Orthorhombic Ti2NbVSi3Pd from first principles

This crystal was built from Ti2V2Si3Ge (Pm; itself made from TiSi by substitution) by replacing Ge by Pd, then making a 2 + 2 superlattice of V and Nb (001) planes (on the ordered crystal's own axes).

The geometry is from PBEsol (Quantum ESPRESSO, 40 Ry cutoff) under symmetry constraints. Values from the machine-learned potential PET-OMAD-S follow a separate relaxation.

Computing times, on virtual CPUs of a shared server
Method | k-points | One run
PBEsol (Quantum ESPRESSO) | 9×8×2 | 3.5 min on 16 CPUs
PET-OMAD-S | n/a | under 1 s on 1 CPU
One run is the wall time to compute the 16-atom cell from scratch, at fixed geometry with those k-points, plus any analysis of its bands, orbitals and charges, which differs between methods.

The density of states is a broadened average over interpolated bands, and can be 20% or more from the value at the Fermi level itself.

Orthorhombic, Pmmm (No. 47), with a = 3.453 Å, b = 4.132 Å, c = 15.822 Å
Si 2r (0, 1/2, 0.2425), 1g (0, 1/2, 1/2), 1e (0, 1/2, 0), 2s (1/2, 0, 0.2437)
Ti 2q (0, 0, 0.3669), 2q (0, 0, 0.1259)
Nb 2t (1/2, 1/2, 0.3658)
V 2t (1/2, 1/2, 0.1308)
Pd 1d (1/2, 0, 1/2), 1b (1/2, 0, 0)

Property | PBEsol | PET-OMAD-S
Formation energy (eV/atom) | −0.537 | −0.549
Volume per atom (Å³) | 14.11 | 14.12
Bulk modulus (GPa) | n/a | 165
Density of states within 0.4 eV of E_F (states/eV per atom) | 0.68 | n/a

It has no band gap in PBEsol.

At 0 K, PET-OMAD-S finds it unstable, with imaginary vibration in a supercell of 64 atoms (down to 31i cm⁻¹).